Relaxed structures: Ti2CSn

Biaxial strain was applied to Ti2CSn in the (0001) plane. Positive strain is tensile. Indices refer to the conventional cell of the ordered crystal (P63/mmc). The atoms and the rest of the lattice relaxed, so that the only stress is the imposed one.

Ti2CSn (P63/mmc), relaxed in LDA (GPAW):
{"group": "P6_3/mmc", "cell": {"a": 3.114, "c": 13.488}, "sites": [["C", "2a", 0, 0, 0], ["Sn", "2d", "1/3", "2/3", 0.75], ["Ti", "4f", "1/3", "2/3", 0.0816]]}

Ti2CSn (P63/mmc), relaxed in WC (SIESTA):
{"group": "P6_3/mmc", "cell": {"a": 3.151, "c": 13.68}, "sites": [["C", "2a", 0, 0, 0], ["Sn", "2d", "1/3", "2/3", 0.75], ["Ti", "4f", "1/3", "2/3", 0.081]]}

Ti2CSn (P63/mmc), -0.8% biaxial strain in the (0001) plane, relaxed in PBEsol (our DFT code):
{"group": "P6_3/mmc", "cell": {"a": 3.114, "c": 13.695}, "sites": [["C", "2a", 0, 0, 0], ["Sn", "2d", "1/3", "2/3", 0.75], ["Ti", "4f", "1/3", "2/3", 0.0813]]}

Ti2CSn (P63/mmc), +0.8% biaxial strain in the (0001) plane, relaxed in PBEsol (our DFT code):
{"group": "P6_3/mmc", "cell": {"a": 3.165, "c": 13.572}, "sites": [["C", "2a", 0, 0, 0], ["Sn", "2d", "1/3", "2/3", 0.75], ["Ti", "4f", "1/3", "2/3", 0.0808]]}

Ti2CSn (P63/mmc), +1.6% biaxial strain in the (0001) plane, relaxed in PBEsol (our DFT code):
{"group": "P6_3/mmc", "cell": {"a": 3.19, "c": 13.513}, "sites": [["C", "2a", 0, 0, 0], ["Sn", "2d", "1/3", "2/3", 0.75], ["Ti", "4f", "1/3", "2/3", 0.0806]]}

Ti2CSn (P63/mmc), +1.6% biaxial strain in the (0001) plane, relaxed in LDA (GPAW):
{"group": "P6_3/mmc", "cell": {"a": 3.163, "c": 13.364}, "sites": [["C", "2a", 0, 0, 0], ["Sn", "2d", "1/3", "2/3", 0.75], ["Ti", "4f", "1/3", "2/3", 0.0811]]}

Ti2CSn (P63/mmc), +1.6% biaxial strain in the (0001) plane, relaxed in r2SCAN (our DFT code):
{"group": "P6_3/mmc", "cell": {"a": 3.217, "c": 13.604}, "sites": [["C", "2a", 0, 0, 0], ["Sn", "2d", "1/3", "2/3", 0.75], ["Ti", "4f", "1/3", "2/3", 0.0805]]}

Ti2CSn (P63/mmc), +1.6% biaxial strain in the (0001) plane, relaxed in WC (SIESTA):
{"group": "P6_3/mmc", "cell": {"a": 3.201, "c": 13.561}, "sites": [["C", "2a", 0, 0, 0], ["Sn", "2d", "1/3", "2/3", 0.75], ["Ti", "4f", "1/3", "2/3", 0.0805]]}

Ti2CSn (P63/mmc), +1.6% biaxial strain in the (0001) plane, other dimensions held, relaxed in PBEsol (our DFT code):
{"group": "P6_3/mmc", "cell": {"a": 3.19, "c": 13.632}, "sites": [["C", "2a", 0, 0, 0], ["Sn", "2d", "1/3", "2/3", 0.75], ["Ti", "4f", "1/3", "2/3", 0.0803]]}
